Relaxed structures: Y4CdAs4S

A uniaxial stress strained Y4CdAs4S along [0001]. Positive strain is tensile. Indices refer to the conventional cell of the ordered crystal (R3m). The atoms and the rest of the lattice relaxed, so that the only stress is the imposed one.

Y4CdAs4S (R3m), -1% uniaxial strain along [0001], relaxed in PBE (VASP):
{"group": "R3m", "cell": {"a": 4.537, "c": 54.728}, "sites": [["As", "3a", 0, 0, 0.0474], ["As", "3a", 0, 0, 0.2524], ["As", "3a", 0, 0, 0.4485], ["As", "3a", 0, 0, 0.8505], ["Cd", "3a", 0, 0, 0.9997], ["S", "3a", 0, 0, 0.6508], ["Y", "3a", 0, 0, 0.2012], ["Y", "3a", 0, 0, 0.3973], ["Y", "3a", 0, 0, 0.6031], ["Y", "3a", 0, 0, 0.7992]]}

Y4CdAs4S (R3m), +1% uniaxial strain along [0001], relaxed in PBE (VASP):
{"group": "R3m", "cell": {"a": 4.499, "c": 55.834}, "sites": [["As", "3a", 0, 0, 0.0469], ["As", "3a", 0, 0, 0.2521], ["As", "3a", 0, 0, 0.4481], ["As", "3a", 0, 0, 0.8501], ["Cd", "3a", 0, 0, 0], ["S", "3a", 0, 0, 0.6505], ["Y", "3a", 0, 0, 0.2016], ["Y", "3a", 0, 0, 0.3976], ["Y", "3a", 0, 0, 0.6035], ["Y", "3a", 0, 0, 0.7996]]}

Y4CdAs4S (R3m), +2% uniaxial strain along [0001], relaxed in PBE (VASP):
{"group": "R3m", "cell": {"a": 4.481, "c": 56.387}, "sites": [["As", "3a", 0, 0, 0.0466], ["As", "3a", 0, 0, 0.2519], ["As", "3a", 0, 0, 0.448], ["As", "3a", 0, 0, 0.85], ["Cd", "3a", 0, 0, 0.0001], ["S", "3a", 0, 0, 0.6504], ["Y", "3a", 0, 0, 0.2018], ["Y", "3a", 0, 0, 0.3978], ["Y", "3a", 0, 0, 0.6037], ["Y", "3a", 0, 0, 0.7998]]}

Y4CdAs4S (R3m), +2% uniaxial strain along [0001], other dimensions held, relaxed in PBE (VASP):
{"group": "R3m", "cell": {"a": 4.518, "c": 56.387}, "sites": [["As", "3a", 0, 0, 0.0469], ["As", "3a", 0, 0, 0.252], ["As", "3a", 0, 0, 0.4481], ["As", "3a", 0, 0, 0.85], ["Cd", "3a", 0, 0, 0.0002], ["S", "3a", 0, 0, 0.6503], ["Y", "3a", 0, 0, 0.2016], ["Y", "3a", 0, 0, 0.3977], ["Y", "3a", 0, 0, 0.6035], ["Y", "3a", 0, 0, 0.7997]]}
